Computed properties of Cr2Ru3Rh3Zn4 (Pmmm)

This crystal was built from CrRh3Zn2 (P4/mmm) by making a 1 + 1 superlattice of Rh and Ru (100) planes.

How was it computed?
The geometry is from PBEsol (VASP, 500 eV cutoff) under symmetry constraints. Single-point runs followed with r2SCAN (VASP). Values from the machine-learned potential MACE-MPA-0 follow a separate relaxation.

Computing times, on virtual CPUs of a shared Intel Xeon server
Method | k-points | One run
PBEsol (VASP) | 10×5×4 | not given
r2SCAN (VASP) | 10×5×4 | not given
SCAN+rVV10 (VASP) | 10×5×4 | not given
MACE-MPA-0 | n/a | under 1 s on 1 CPU
PBEsol+DMFT (w2dynamics) | 12×6×4 | 11 min on 16 CPUs
One run is the wall time to compute the 12-atom cell from scratch, at fixed geometry with those k-points, plus any analysis of its bands, orbitals and charges, which differs between methods. DMFT's k-points and times are for primitive cells, which can have fewer atoms, and one run covers its bands and all the iterations of its loop.

The spins were started parallel, and another order may lie lower.

Where are the atoms?
The crystal is orthorhombic (Pmmm). Its primitive cell in fractional coordinates:
a, b, c = 2.927, 5.886, 9.063 Å; α, β, γ = 90°, 90°, 90°
Cr 0 0.9777 0
Cr 0 0.5223 0
Zn 0 0.0069 0.334
Zn 0 0.4931 0.334
Zn 0 0.0069 0.666
Zn 0 0.4931 0.666
Ru 0.5 0.75 0.5
Ru 0.5 0.75 0.1647
Ru 0.5 0.75 0.8353
Rh 0.5 0.25 0.5
Rh 0.5 0.25 0.1548
Rh 0.5 0.25 0.8452

What does the calculation predict?
Property | Method and value
Formation energy (eV/atom) | PBEsol gives −0.086, MACE-MPA-0 gives −0.108
Spin moment per atom (μB) | PBEsol gives 0.16, r2SCAN gives 0.37
Volume per atom (Å³) | PBEsol gives 13.01, MACE-MPA-0 gives 13.58
Bulk modulus (GPa) | MACE-MPA-0 gives 175

It has no band gap in PBEsol, and the states at the Fermi level are mainly Ru d, Cr d and Rh d. PBEsol in the program Quantum ESPRESSO has no result, as it failed a test of convergence. Dynamical mean-field theory (PBEsol+DMFT in w2dynamics; U = 4.5 eV and J = 0.7 eV on Cr d; U = 4.5 eV and J = 0.67 eV on Rh d; U = 4.7 eV and J = 0.62 eV on Ru d) describes the paramagnet at 600 K. Such results depend on U and J. The paramagnet is a Fermi liquid. It has a mass enhancement of 1.5 and unscreened d moments of up to 0.9 μB.

What is known of its stability?
At 0 K, MACE-MPA-0 finds it unstable, with imaginary vibration in a supercell of 24 atoms (down to 62i cm⁻¹).